Relaxed structures: BaSi

Films of BaSi with (100) faces were cut to different thicknesses. Each has the bulk's composition, and bare surfaces. The in-plane lattice was held at the bulk's, and all atoms relaxed.

The (100) surface of BaSi (Cmcm), 4.9 Å film, relaxed in r2SCAN:
8
Lattice="4.1486 0 0 0 12.0298 0 0 0 15.4687" pbc="T T F"
Ba 3.111 3.824 6.035
Ba 1.037 8.205 6.035
Si 3.111 0.622 7.592
Si 1.037 11.407 7.592
Si 1.037 5.392 7.876
Si 3.111 6.637 7.876
Ba 1.037 2.19 9.433
Ba 3.111 9.839 9.433

The (100) surface of BaSi (Cmcm), 4.9 Å film, relaxed in PBEsol:
8
Lattice="4.0741 0 0 0 11.9426 0 0 0 15.4687" pbc="T T F"
Ba 3.056 3.829 6.094
Ba 1.019 8.114 6.094
Si 3.056 0.63 7.546
Si 1.019 11.313 7.546
Si 1.019 5.341 7.923
Si 3.056 6.601 7.923
Ba 1.019 2.142 9.375
Ba 3.056 9.8 9.375

The (100) surface of BaSi (Cmcm), 7.4 Å film, relaxed in r2SCAN:
12
Lattice="4.1486 0 0 0 12.0298 0 0 0 17.9374" pbc="T T F"
Ba 3.111 4.196 6.505
Ba 1.037 7.834 6.505
Si 3.111 0.637 6.643
Si 1.037 11.393 6.643
Ba 1.037 1.805 8.969
Si 1.037 5.324 8.969
Si 3.111 6.705 8.969
Ba 3.111 10.225 8.969
Si 3.111 0.637 11.294
Si 1.037 11.393 11.294
Ba 3.111 4.196 11.432
Ba 1.037 7.834 11.432

The (100) surface of BaSi (Cmcm), 7.4 Å film, relaxed in PBEsol:
12
Lattice="4.0741 0 0 0 11.9426 0 0 0 17.9374" pbc="T T F"
Ba 3.056 4.183 6.581
Ba 1.019 7.76 6.581
Si 3.056 0.642 6.709
Si 1.019 11.301 6.709
Ba 1.019 1.82 8.969
Si 1.019 5.278 8.969
Si 3.056 6.664 8.969
Ba 3.056 10.123 8.969
Si 3.056 0.642 11.228
Si 1.019 11.301 11.228
Ba 3.056 4.183 11.357
Ba 1.019 7.76 11.357

The (100) surface of BaSi (Cmcm), 9.9 Å film, relaxed in r2SCAN:
16
Lattice="4.1486 0 0 0 12.0298 0 0 0 20.4062" pbc="T T F"
Ba 3.111 4.05 6.241
Ba 1.037 7.98 6.241
Si 3.111 0.635 6.958
Si 1.037 11.394 6.958
Si 1.037 5.328 8.499
Si 3.111 6.702 8.499
Ba 1.037 1.71 9.289
Ba 3.111 10.32 9.289
Ba 3.111 4.305 11.118
Ba 1.037 7.725 11.118
Si 3.111 0.687 11.907
Si 1.037 11.343 11.907
Si 1.037 5.379 13.448
Si 3.111 6.65 13.448
Ba 1.037 1.965 14.165
Ba 3.111 10.065 14.165

The (100) surface of BaSi (Cmcm), 12.3 Å film, relaxed in r2SCAN:
20
Lattice="4.1486 0 0 0 12.0298 0 0 0 22.8749" pbc="T T F"
Ba 3.111 4.166 6.364
Ba 1.037 7.864 6.364
Si 3.111 0.636 6.635
Si 1.037 11.394 6.635
Si 1.037 5.316 8.787
Si 3.111 6.713 8.787
Ba 1.037 1.749 8.986
Ba 3.111 10.281 8.986
Si 3.111 0.685 11.437
Ba 3.111 4.373 11.437
Ba 1.037 7.657 11.437
Si 1.037 11.345 11.437
Ba 1.037 1.749 13.889
Ba 3.111 10.281 13.889
Si 1.037 5.316 14.088
Si 3.111 6.713 14.088
Si 3.111 0.636 16.24
Si 1.037 11.394 16.24
Ba 3.111 4.166 16.511
Ba 1.037 7.864 16.511

The (100) surface of BaSi (Cmcm), 12.3 Å film, relaxed in PBEsol:
20
Lattice="4.0741 0 0 0 11.9426 0 0 0 22.8749" pbc="T T F"
Ba 3.056 4.152 6.513
Ba 1.019 7.791 6.513
Si 3.056 0.643 6.753
Si 1.019 11.3 6.753
Si 1.019 5.273 8.855
Si 3.056 6.67 8.855
Ba 1.019 1.762 9.047
Ba 3.056 10.181 9.047
Si 3.056 0.686 11.437
Ba 3.056 4.324 11.437
Ba 1.019 7.619 11.437
Si 1.019 11.257 11.437
Ba 1.019 1.762 13.828
Ba 3.056 10.181 13.828
Si 1.019 5.273 14.02
Si 3.056 6.67 14.02
Si 3.056 0.643 16.122
Si 1.019 11.3 16.122
Ba 3.056 4.152 16.362
Ba 1.019 7.791 16.362
